Crystal record: La2P (I41/amd)

This crystal was built from Sr2P (I41/amd) by replacing Sr by La.

How was it computed?
Our DFT code relaxed the cell in r2SCAN, with our DFT code's soft PAW datasets, plane waves to 500 eV, Gaussian smearing of 0.1 eV. A copy was also relaxed with the hybrid HSE06 (our DFT code).

Computing times, on virtual CPUs of a shared AMD EPYC server
Method | k-points | One run
r2SCAN (our DFT code) | 7×7×7 | 42 s on 1 CPU
r2SCAN+SOC (our DFT code) | 7×7×7 | 73 s on 2 CPUs
HSE06 (our DFT code) | 6×6×6 | 61 s on 4 CPUs
One run is the wall time to compute the 6-atom cell from scratch, at fixed geometry with those k-points, plus any analysis of its bands, orbitals and charges, which differs between methods.

The formation energy's elemental references include orthorhombic P. The plasma energy is the unscreened one, from the bands' slopes on the Fermi surface, which was sampled on a fine grid of its own, and not on the k-mesh. It is not the plasmon's energy, which is shifted by transitions between bands. Among metals that have been measured, Drude fits to optical data mostly come within 10% of such values for simple and noble metals. They are up to about 40% lower for transition metals and their compounds, and lower still for strongly correlated ones. The mean over directions is a root mean square. The resistivity is only the part that phonons cause in a perfect, ordered crystal, by the Boltzmann equation with harmonic phonons and no thermal expansion. In tests, half of 74 compounds measured 1.1 to 2 times r2SCAN's value, or 1.2 to 2.1 times PBEsol's, in part from their defects. A quarter measured more, carbides often several times as much, and a few about a third less than was computed. With a mean free path under about 3 nm a real metal's resistivity begins to saturate. That is left out, and may be why PBEsol puts titanium's and vanadium's about 25% high. Vanadium's is 60% high in r2SCAN, which makes its coupling too strong. The mean over directions is the inverse of the mean conductivity, and is near a polycrystal's value. HSE06 tends to make a metal's bands too wide and its moments too large, so a GGA is often nearer to measurement.

What does the calculation predict?
Property | r2SCAN | HSE06
Formation energy (eV/atom) | −1.099 | −1.112
Volume per atom (Å³) | 34.24 | 34.09
Resistivity from phonons at 300 K (mean over directions), in μΩ cm | 65.4 | n/a
Drude plasma energy (mean over directions), in eV | 3.22 | n/a

It has no band gap in r2SCAN, and the states at the Fermi level are mainly La d. It has none in HSE06 either. GAM in the program VASP disagrees on the formation energy, giving −0.584 eV/atom.

What is known of its stability?
At 0 K, r2SCAN finds no imaginary vibration in a supercell of 48 atoms, though the machine-learned potential MACE-MPA-0 finds it unstable, with imaginary vibration in a supercell of 48 atoms (down to 39i cm⁻¹).

Where are the atoms?
Tetragonal, I41/amd (No. 141, origin choice 1), with a = 5.897 Å, c = 11.817 Å
P 4b (0, 0, 1/2)
La 8e (0, 0, 0.2530)